Relaxed structures: Cu2Pd5

In Cu2Pd5, a fraction x of the Pd atoms was replaced by Ni. Every composition used one cell of 7 atoms with 5 of these sites, and the atoms and the lattice relaxed.

Cu2NiPd4 (C2/m), spin-polarized, relaxed in PBEsol (VASP):
{"group": "C2/m", "cell": {"a": 8.472, "b": 3.807, "c": 5.735, "beta": 96.05}, "sites": [["Cu", "4i", 0.2234, 0.5, 0.1373], ["Ni", "2a", 0, 0, 0], ["Pd", "4i", 0.0659, 0.5, 0.7343], ["Pd", "4i", 0.1452, 0, 0.4179]]}

Cu2Ni3Pd2 (Cm), spin-polarized, relaxed in PBEsol (VASP):
{"group": "Cm", "cell": {"a": 8.074, "b": 3.662, "c": 5.711, "beta": 98.44}, "sites": [["Cu", "2a", 0.2197, 0.5, 0.1421], ["Cu", "2a", 0.2836, 0, 0.8683], ["Ni", "2a", 0.3584, 0.5, 0.5708], ["Ni", "2a", 0.4321, 0, 0.2776], ["Ni", "2a", 0.4928, 0.5, 0.0016], ["Pd", "2a", 0.0659, 0.5, 0.721], ["Pd", "2a", 0.1476, 0, 0.4187]]}

Cu2Ni4Pd (Cm), spin-polarized, relaxed in PBEsol (VASP):
{"group": "Cm", "cell": {"a": 7.992, "b": 3.562, "c": 5.604, "beta": 97.89}, "sites": [["Cu", "2a", 0.2135, 0.5, 0.1369], ["Cu", "2a", 0.283, 0, 0.8656], ["Ni", "2a", 0.0011, 0, 0.0065], ["Ni", "2a", 0.0703, 0.5, 0.7168], ["Ni", "2a", 0.1406, 0, 0.4207], ["Ni", "2a", 0.4347, 0, 0.2821], ["Pd", "2a", 0.3567, 0.5, 0.5714]]}

Cu2Ni5 (C2/m), spin-polarized, relaxed in PBEsol (VASP):
{"group": "C2/m", "cell": {"a": 7.802, "b": 3.493, "c": 5.51, "beta": 98.08}, "sites": [["Cu", "4i", 0.2139, 0.5, 0.143], ["Ni", "2a", 0, 0, 0], ["Ni", "4i", 0.0698, 0.5, 0.7097], ["Ni", "4i", 0.1418, 0, 0.429]]}
